Relaxed structures: AgAlSe2

Biaxial strain was applied to AgAlSe2 in the (001) plane. Positive strain is tensile. The atoms and the rest of the lattice relaxed, so that the only stress is the imposed one.

AgAlSe2 (P-4m2), relaxed in PBEsol (Quantum ESPRESSO):
{"group": "P-4m2", "cell": {"a": 3.941, "c": 6.173}, "sites": [["Ag", "1a", 0, 0, 0], ["Al", "1c", 0.5, 0.5, 0.5], ["Se", "2g", 0, 0.5, 0.2736]]}

AgAlSe2 (P-4m2), relaxed in LDA (SIESTA):
{"group": "P-4m2", "cell": {"a": 3.925, "c": 6.179}, "sites": [["Ag", "1a", 0, 0, 0], ["Al", "1c", 0.5, 0.5, 0.5], ["Se", "2g", 0, 0.5, 0.2741]]}

AgAlSe2 (P-4m2), -1.2% biaxial strain in the (001) plane, relaxed in r2SCAN (VASP):
{"group": "P-4m2", "cell": {"a": 3.891, "c": 6.419}, "sites": [["Ag", "1a", 0, 0, 0], ["Al", "1c", 0.5, 0.5, 0.5], ["Se", "2g", 0, 0.5, 0.2801]]}

AgAlSe2 (P-4m2), -1.2% biaxial strain in the (001) plane, relaxed in PBEsol (Quantum ESPRESSO):
{"group": "P-4m2", "cell": {"a": 3.894, "c": 6.267}, "sites": [["Ag", "1a", 0, 0, 0], ["Al", "1c", 0.5, 0.5, 0.5], ["Se", "2g", 0, 0.5, 0.2739]]}

AgAlSe2 (P-4m2), -1.2% biaxial strain in the (001) plane, relaxed in PBEsol+D3(BJ) (GPAW):
{"group": "P-4m2", "cell": {"a": 3.856, "c": 6.231}, "sites": [["Ag", "1a", 0, 0, 0], ["Al", "1c", 0.5, 0.5, 0.5], ["Se", "2g", 0, 0.5, 0.273]]}

AgAlSe2 (P-4m2), -1.2% biaxial strain in the (001) plane, relaxed in LDA (SIESTA):
{"group": "P-4m2", "cell": {"a": 3.878, "c": 6.275}, "sites": [["Ag", "1a", 0, 0, 0], ["Al", "1c", 0.5, 0.5, 0.5], ["Se", "2g", 0, 0.5, 0.2745]]}

AgAlSe2 (P-4m2), +1.2% biaxial strain in the (001) plane, relaxed in r2SCAN (VASP):
{"group": "P-4m2", "cell": {"a": 3.985, "c": 6.238}, "sites": [["Ag", "1a", 0, 0, 0], ["Al", "1c", 0.5, 0.5, 0.5], ["Se", "2g", 0, 0.5, 0.2797]]}

AgAlSe2 (P-4m2), +1.2% biaxial strain in the (001) plane, relaxed in PBEsol (Quantum ESPRESSO):
{"group": "P-4m2", "cell": {"a": 3.989, "c": 6.077}, "sites": [["Ag", "1a", 0, 0, 0], ["Al", "1c", 0.5, 0.5, 0.5], ["Se", "2g", 0, 0.5, 0.2732]]}

AgAlSe2 (P-4m2), +1.2% biaxial strain in the (001) plane, relaxed in PBEsol+D3(BJ) (GPAW):
{"group": "P-4m2", "cell": {"a": 3.949, "c": 6.036}, "sites": [["Ag", "1a", 0, 0, 0], ["Al", "1c", 0.5, 0.5, 0.5], ["Se", "2g", 0, 0.5, 0.2724]]}

AgAlSe2 (P-4m2), +1.2% biaxial strain in the (001) plane, relaxed in LDA (SIESTA):
{"group": "P-4m2", "cell": {"a": 3.973, "c": 6.083}, "sites": [["Ag", "1a", 0, 0, 0], ["Al", "1c", 0.5, 0.5, 0.5], ["Se", "2g", 0, 0.5, 0.2737]]}

AgAlSe2 (P-4m2), +2.4% biaxial strain in the (001) plane, relaxed in r2SCAN (VASP):
{"group": "P-4m2", "cell": {"a": 4.033, "c": 6.145}, "sites": [["Ag", "1a", 0, 0, 0], ["Al", "1c", 0.5, 0.5, 0.5], ["Se", "2g", 0, 0.5, 0.2795]]}

AgAlSe2 (P-4m2), +2.4% biaxial strain in the (001) plane, relaxed in PBEsol (Quantum ESPRESSO):
{"group": "P-4m2", "cell": {"a": 4.036, "c": 5.98}, "sites": [["Ag", "1a", 0, 0, 0], ["Al", "1c", 0.5, 0.5, 0.5], ["Se", "2g", 0, 0.5, 0.2729]]}

AgAlSe2 (P-4m2), +2.4% biaxial strain in the (001) plane, relaxed in PBEsol+D3(BJ) (GPAW):
{"group": "P-4m2", "cell": {"a": 3.996, "c": 5.936}, "sites": [["Ag", "1a", 0, 0, 0], ["Al", "1c", 0.5, 0.5, 0.5], ["Se", "2g", 0, 0.5, 0.2721]]}

AgAlSe2 (P-4m2), +2.4% biaxial strain in the (001) plane, relaxed in LDA (SIESTA):
{"group": "P-4m2", "cell": {"a": 4.02, "c": 5.985}, "sites": [["Ag", "1a", 0, 0, 0], ["Al", "1c", 0.5, 0.5, 0.5], ["Se", "2g", 0, 0.5, 0.2734]]}

AgAlSe2 (P-4m2), +2.4% biaxial strain in the (001) plane, other dimensions held, relaxed in r2SCAN (VASP):
{"group": "P-4m2", "cell": {"a": 4.033, "c": 6.329}, "sites": [["Ag", "1a", 0, 0, 0], ["Al", "1c", 0.5, 0.5, 0.5], ["Se", "2g", 0, 0.5, 0.2813]]}

AgAlSe2 (P-4m2), +2.4% biaxial strain in the (001) plane, other dimensions held, relaxed in PBEsol (Quantum ESPRESSO):
{"group": "P-4m2", "cell": {"a": 4.036, "c": 6.173}, "sites": [["Ag", "1a", 0, 0, 0], ["Al", "1c", 0.5, 0.5, 0.5], ["Se", "2g", 0, 0.5, 0.2744]]}

AgAlSe2 (P-4m2), +2.4% biaxial strain in the (001) plane, other dimensions held, relaxed in PBEsol+D3(BJ) (GPAW):
{"group": "P-4m2", "cell": {"a": 3.996, "c": 6.134}, "sites": [["Ag", "1a", 0, 0, 0], ["Al", "1c", 0.5, 0.5, 0.5], ["Se", "2g", 0, 0.5, 0.2734]]}

AgAlSe2 (P-4m2), +2.4% biaxial strain in the (001) plane, other dimensions held, relaxed in LDA (SIESTA):
{"group": "P-4m2", "cell": {"a": 4.02, "c": 6.179}, "sites": [["Ag", "1a", 0, 0, 0], ["Al", "1c", 0.5, 0.5, 0.5], ["Se", "2g", 0, 0.5, 0.2745]]}
